Relaxed structures: In2Ga2AsSb3

One point defect at a time was put into In2Ga2AsSb3: In-on-Ga antisite (next to 1 As and 3 Sb); Ga vacancy (next to 4 Sb); Sb vacancy (site 3 of 3). The perfect cell has 32 atoms. Its lattice was held, and the atoms relaxed.

In2Ga2AsSb3 (P1), relaxed in r2SCAN:
32
Lattice="-7.3082 -6.6057 -0.0122 -5.992 2.2019 -7.538 8.6245 -2.2019 -7.5136" pbc="T T T"
Sb -3.931 -4.403 -13.738
Ga -1.329 -4.404 -13.22
Sb -0.764 -2.202 -11.839
In -5.313 -4.403 -11.222
In 1.995 -2.202 -11.21
As -4.755 -6.605 -9.796
As 2.553 -4.403 -9.783
As -4.755 -2.201 -9.796
In -2.143 -6.607 -9.396
In -9.451 -4.405 -9.408
In -2.143 -2.203 -9.396
Sb -1.245 -4.404 -7.92
Sb -8.553 -2.203 -7.932
Sb 6.063 -2.203 -7.908
Sb -1.245 -0.001 -7.92
Ga -5.907 -6.605 -7.602
Ga 1.401 -4.403 -7.589
Ga -5.907 -2.202 -7.602
Sb -5.247 -4.403 -6.212
Sb 2.061 -2.201 -6.2
Sb -5.247 0.001 -6.212
Ga -2.645 -4.404 -5.695
Ga 4.663 -2.202 -5.682
Ga -2.645 0 -5.695
Sb -2.08 -6.606 -4.313
Sb -9.389 -4.404 -4.326
Sb -2.08 -2.202 -4.313
In -6.629 -4.403 -3.696
In 0.679 -2.202 -3.684
As -6.072 -6.605 -2.27
In -3.459 -2.203 -1.87
Ga -7.223 -6.605 -0.076

In2Ga2AsSb3 (P1), relaxed in PBEsol:
32
Lattice="-7.2761 -6.5798 -0.0099 -5.9634 2.1933 -7.4998 8.5889 -2.1933 -7.48" pbc="T T T"
Sb -3.91 -4.386 -13.67
Ga -1.319 -4.387 -13.155
Sb -0.757 -2.193 -11.779
In -5.286 -4.386 -11.169
In 1.991 -2.193 -11.159
As -4.732 -6.579 -9.751
As -4.732 -2.193 -9.751
As 2.544 -4.386 -9.741
In -9.408 -4.388 -9.358
In -2.132 -6.581 -9.349
In -2.132 -2.194 -9.349
Sb -1.236 -4.387 -7.882
Sb -8.512 -2.194 -7.892
Sb 6.04 -2.194 -7.872
Sb -1.236 0 -7.882
Ga -5.879 -6.58 -7.562
Ga 1.398 -4.386 -7.552
Ga -5.879 -2.193 -7.562
Sb -5.223 -4.386 -6.18
Sb 2.053 -2.193 -6.17
Sb -5.223 0.001 -6.18
Ga -2.631 -4.387 -5.665
Ga 4.645 -2.194 -5.655
Ga -2.631 0 -5.665
Sb -2.07 -6.58 -4.289
Sb -9.346 -4.386 -4.299
Sb -2.07 -2.193 -4.289
In -6.598 -4.386 -3.679
In 0.678 -2.193 -3.669
As -6.045 -6.579 -2.261
In -3.445 -2.194 -1.859
Ga -7.191 -6.58 -0.072

A neutral In-on-Ga antisite (next to 1 As and 3 Sb) in In2Ga2AsSb3 (P1), 32-atom cell, relaxed in r2SCAN:
32
Lattice="-7.3082 -6.6057 -0.0122 -5.992 2.2019 -7.538 8.6245 -2.2019 -7.5136" pbc="T T T"
Sb -3.888 -4.299 -13.667
Ga -1.29 -4.385 -13.202
Sb -0.746 -2.185 -11.83
In -5.317 -4.374 -11.203
In 1.996 -2.209 -11.173
As -4.774 -6.587 -9.803
As 2.524 -4.432 -9.786
As -4.743 -2.188 -9.779
In -2.168 -6.581 -9.404
In -9.41 -4.402 -9.424
In -2.127 -2.205 -9.387
Sb -1.242 -4.407 -7.92
Sb -8.549 -2.201 -7.934
Sb 5.925 -2.206 -7.936
Sb -1.249 0.002 -7.921
Ga -5.915 -6.601 -7.605
Ga 1.4 -4.385 -7.585
Ga -5.905 -2.222 -7.598
Sb -5.241 -4.411 -6.233
Sb 2.04 -2.191 -6.212
Sb -5.215 -0.105 -6.135
Ga -2.641 -4.402 -5.697
Ga 4.629 -2.201 -5.667
Ga -2.616 -0.024 -5.675
Sb -2.063 -6.602 -4.335
Sb -9.403 -4.408 -4.329
Sb -2.07 -2.22 -4.298
In -6.642 -4.402 -3.742
In 0.684 -2.224 -3.704
As -6.003 -6.605 -2.392
In -3.494 -2.231 -1.88
In -7.232 -6.606 -0.064

A neutral In-on-Ga antisite (next to 1 As and 3 Sb) in In2Ga2AsSb3 (P1), 32-atom cell, relaxed in PBEsol:
32
Lattice="-7.2761 -6.5798 -0.0099 -5.9634 2.1933 -7.4998 8.5889 -2.1933 -7.48" pbc="T T T"
Sb -3.868 -4.282 -13.598
Ga -1.282 -4.368 -13.137
Sb -0.735 -2.176 -11.768
In -5.285 -4.358 -11.149
In 1.996 -2.199 -11.121
As -4.749 -6.561 -9.757
As 2.515 -4.415 -9.744
As -4.718 -2.181 -9.734
In -2.158 -6.555 -9.36
In -9.371 -4.384 -9.379
In -2.118 -2.197 -9.344
Sb -1.233 -4.389 -7.877
Sb -8.508 -2.192 -7.891
Sb 5.907 -2.197 -7.895
Sb -1.239 0.003 -7.88
Ga -5.886 -6.575 -7.567
In -13.159 -4.387 -7.561
Ga 1.396 -4.37 -7.552
Ga -5.879 -2.212 -7.563
Sb -5.219 -4.392 -6.2
Sb 2.03 -2.184 -6.181
Sb -5.192 -0.105 -6.102
Ga -2.633 -4.383 -5.667
Ga 4.606 -2.192 -5.64
Ga -2.605 -0.025 -5.647
Sb -2.049 -6.576 -4.309
Sb -9.359 -4.391 -4.301
Sb -2.057 -2.211 -4.271
In -6.61 -4.384 -3.725
In 0.686 -2.217 -3.688
As -5.978 -6.58 -2.381
In -3.482 -2.222 -1.873

A neutral Ga vacancy (next to 4 Sb) in In2Ga2AsSb3 (P1), 32-atom cell, spin-polarized, relaxed in r2SCAN:
31
Lattice="-7.3082 -6.6057 -0.0122 -5.992 2.2019 -7.538 8.6245 -2.2019 -7.5136" pbc="T T T"
Sb -3.932 -4.397 -13.734
Ga -1.318 -4.399 -13.22
Sb -0.762 -2.218 -11.776
In -5.4 -4.399 -11.236
In 2.019 -2.205 -11.198
As -4.757 -6.584 -9.788
As 2.55 -4.413 -9.767
As -4.759 -2.201 -9.804
In -9.391 -4.416 -9.571
In -2.145 -6.489 -9.272
In -2.143 -2.286 -9.297
Sb -8.551 -2.235 -7.966
Sb 6.061 -2.219 -7.951
Sb -1.247 0.019 -7.929
Ga -5.887 -6.586 -7.572
Ga 1.34 -4.394 -7.564
Ga -5.878 -2.23 -7.587
Sb -1.381 -4.372 -7.492
Sb -5.132 -4.406 -6.174
Sb 2.088 -2.207 -6.201
Sb -5.236 0.008 -6.217
Ga 4.7 -2.186 -5.642
Ga -2.625 -0.011 -5.645
Sb -2.128 -6.41 -4.569
Sb -2.126 -2.412 -4.581
Sb -9.388 -4.372 -4.26
In -6.601 -4.405 -3.707
In 0.606 -2.206 -3.72
As -6.058 -6.623 -2.293
In -3.407 -2.24 -2.006
Ga -7.213 -6.597 -0.089

A neutral Ga vacancy (next to 4 Sb) in In2Ga2AsSb3 (P1), 32-atom cell, spin-polarized, relaxed in PBEsol:
31
Lattice="-7.2761 -6.5798 -0.0099 -5.9634 2.1933 -7.4998 8.5889 -2.1933 -7.48" pbc="T T T"
Sb -3.918 -4.379 -13.667
Ga -1.308 -4.382 -13.151
Sb -0.759 -2.193 -11.712
In -5.371 -4.374 -11.18
In 2.017 -2.191 -11.145
As -4.74 -2.188 -9.755
As -4.748 -6.545 -9.735
As 2.515 -4.406 -9.733
In -9.358 -4.405 -9.555
In -2.145 -6.449 -9.22
In -2.137 -2.289 -9.238
Sb -8.501 -2.253 -7.926
Sb 6.034 -2.212 -7.922
Sb -1.241 0.021 -7.889
Ga -5.858 -6.502 -7.505
Ga 1.305 -4.373 -7.518
Ga -5.841 -2.276 -7.528
Sb -1.432 -4.346 -7.348
Sb 2.072 -2.181 -6.183
Sb -5.221 -0.014 -6.19
Sb -4.926 -4.39 -6.132
Ga 4.673 -2.145 -5.61
Ga -2.621 -0.039 -5.608
Sb -2.108 -6.308 -4.583
Sb -2.111 -2.47 -4.579
Sb -9.344 -4.37 -4.23
In -6.544 -4.384 -3.766
In 0.603 -2.199 -3.71
As -6.042 -6.587 -2.306
In -3.417 -2.255 -1.992
Ga -7.175 -6.579 -0.086

A neutral Sb vacancy (site 3 of 3) in In2Ga2AsSb3 (P1), 32-atom cell, relaxed in r2SCAN:
31
Lattice="-7.3082 -6.6057 -0.0122 -5.992 2.2019 -7.538 8.6245 -2.2019 -7.5136" pbc="T T T"
Sb -3.975 -4.416 -13.707
Ga -1.449 -4.497 -12.793
Sb -0.838 -2.085 -11.764
In -5.367 -4.44 -11.202
In 1.935 -2.137 -11.24
In -1.816 -6.57 -10.467
As -4.583 -6.606 -9.858
As 2.557 -4.363 -9.779
As -4.786 -2.216 -9.761
In -9.431 -4.412 -9.304
In -2.163 -2.155 -9.237
Sb -1.289 -4.616 -8.158
Sb 6.006 -1.98 -8.16
Sb -1.291 0.043 -7.674
Ga 1.427 -0.028 -7.665
Ga 1.328 -4.43 -7.611
Sb -8.667 -2.251 -7.638
Ga -5.978 -2.173 -7.579
Sb -5.223 -4.416 -6.284
Sb 2.038 -2.221 -6.236
Sb -5.239 0.026 -6.195
Ga -2.585 -4.484 -5.813
Ga 4.663 -2.153 -5.83
Ga -2.675 0.185 -5.276
Sb -2.13 -6.628 -4.288
Sb -2.116 -2.286 -4.306
In 0.647 -2.244 -3.7
In -6.218 -4.421 -3.617
As -6.087 -6.658 -2.229
In -3.408 -2.255 -1.759
Ga -0.026 0.003 -0.039

A neutral Sb vacancy (site 3 of 3) in In2Ga2AsSb3 (P1), 32-atom cell, relaxed in PBEsol:
31
Lattice="-7.2761 -6.5798 -0.0099 -5.9634 2.1933 -7.4998 8.5889 -2.1933 -7.48" pbc="T T T"
Sb -3.96 -4.398 -13.632
Ga -1.434 -4.463 -12.762
Sb -0.827 -2.078 -11.699
In 1.941 -2.123 -11.168
In -5.325 -4.426 -11.132
In -1.792 -6.553 -10.436
As -4.536 -6.58 -9.795
As 2.547 -4.335 -9.724
As -4.758 -2.207 -9.712
In -9.398 -4.387 -9.266
In -2.152 -2.17 -9.178
Sb -1.286 -4.644 -8.127
Sb 5.971 -1.94 -8.13
Sb -1.276 0.046 -7.653
Ga -5.841 -6.607 -7.636
Ga 1.32 -4.41 -7.568
Sb -8.622 -2.238 -7.608
Ga -5.941 -2.168 -7.539
Ga 8.554 -2.182 -7.516
Sb -5.207 -4.398 -6.246
Sb 2.019 -2.213 -6.199
Sb -5.231 0.035 -6.161
Ga -2.581 -4.47 -5.789
Ga 4.637 -2.146 -5.808
Ga -2.67 0.15 -5.301
Sb -2.108 -6.608 -4.262
Sb -2.106 -2.28 -4.274
In 0.654 -2.23 -3.675
In -6.182 -4.395 -3.588
As -6.069 -6.63 -2.211
In -3.402 -2.231 -1.741
